Relaxed structures: TaNbS3Se

In TaNbS3Se, one Ta atom in 4 was replaced by Sc or Bi. All runs used one cell of 24 atoms, in which the atoms and the lattice relaxed.

TaNbS3Se (P3m1), relaxed in PBE+D3(BJ) (VASP):
{"group": "P3m1", "cell": {"a": 3.327, "c": 11.837}, "sites": [["Nb", "1b", "1/3", "2/3", 0.7393], ["S", "1a", 0, 0, 0.6105], ["S", "1c", "2/3", "1/3", 0.123], ["S", "1c", "2/3", "1/3", 0.3861], ["Se", "1a", 0, 0, 0.8867], ["Ta", "1b", "1/3", "2/3", 0.2544]]}

Sc substituting for Ta in TaNbS3Se (P3m1), 1 in 4, relaxed in PBE+D3(BJ) (VASP):
{"group": "P3m1", "cell": {"a": 6.718, "c": 11.777}, "sites": [["Nb", "1a", 0, 0, 0.7401], ["Nb", "3d", 0.0007, 0.5003, 0.7398], ["S", "1b", "1/3", "2/3", 0.6112], ["S", "1c", "2/3", "1/3", 0.127], ["S", "1c", "2/3", "1/3", 0.3811], ["S", "3d", 0.1707, 0.3415, 0.1194], ["S", "3d", 0.1711, 0.3421, 0.3884], ["S", "3d", 0.3336, 0.1668, 0.6113], ["Sc", "1a", 0, 0, 0.2543], ["Se", "1b", "1/3", "2/3", 0.8869], ["Se", "3d", 0.3336, 0.1668, 0.8869], ["Ta", "3d", 0.0165, 0.5083, 0.2539]]}

Bi substituting for Ta in TaNbS3Se (P3m1), 1 in 4, relaxed in PBE+D3(BJ) (VASP):
{"group": "P3m1", "cell": {"a": 6.828, "c": 11.777}, "sites": [["Bi", "1a", 0, 0, 0.2586], ["Nb", "1a", 0, 0, 0.7418], ["Nb", "3d", 0.5061, 0.0123, 0.7394], ["S", "1b", "1/3", "2/3", 0.6193], ["S", "1c", "2/3", "1/3", 0.1259], ["S", "1c", "2/3", "1/3", 0.3789], ["S", "3d", 0.1811, 0.3622, 0.1157], ["S", "3d", 0.1839, 0.3679, 0.3918], ["S", "3d", 0.3291, 0.1646, 0.6122], ["Se", "1b", "1/3", "2/3", 0.8805], ["Se", "3d", 0.3331, 0.1665, 0.8872], ["Ta", "3d", 0.0152, 0.5076, 0.252]]}
